InNbS2Se2 (Pm)

The starting structure is that of ZrSSe (P3m1), with Zr replaced by equal parts of In and Nb in one ordered arrangement.

PBE+D3(BJ): plane-wave DFT (our DFT code), gave the structure

Computing times, on virtual CPUs of a shared Intel Xeon (Granite Rapids) server
Method | k-points | One run
PBE+D3(BJ) (our DFT code) | 7×11×6 | 3 min on 2 CPUs
revTPSS (VASP) | 7×11×6 | not given
One run is the wall time to compute the 6-atom cell from scratch, at fixed geometry with those k-points, plus any analysis of its bands, orbitals and charges, which differs between methods.

A machine-learned potential finds that this structure, once disturbed, distorts and gains at least 11 meV per atom. The density of states is a broadened average over interpolated bands, and can be 20% or more from the value at the Fermi level itself. The formation energy's elemental references include the S8 molecule.

Property | PBE+D3(BJ)
Formation energy (eV/atom) | −0.634
Volume per atom (Å³) | 22.94
Density of states at E_F (states/eV per atom) | 0.26

It has no band gap in PBE+D3(BJ), and the states at the Fermi level are mainly Nb d and Se p.

data_InNbS2Se2
_symmetry_space_group_name_H-M 'Pm'
_symmetry_Int_Tables_number 6
_cell_length_a 5.797
_cell_length_b 3.57
_cell_length_c 6.654
_cell_angle_alpha 90
_cell_angle_beta 91.7
_cell_angle_gamma 90
loop_
_atom_site_label
_atom_site_fract_x
_atom_site_fract_y
_atom_site_fract_z
S1 0.254 0.5 0.1546
S2 0.2533 0 0.6821
Se1 0.7446 0 0.2964
Se2 0.732 0.5 0.8615
Nb1 0.0446 0 0.986
In1 0.9714 0.5 0.5194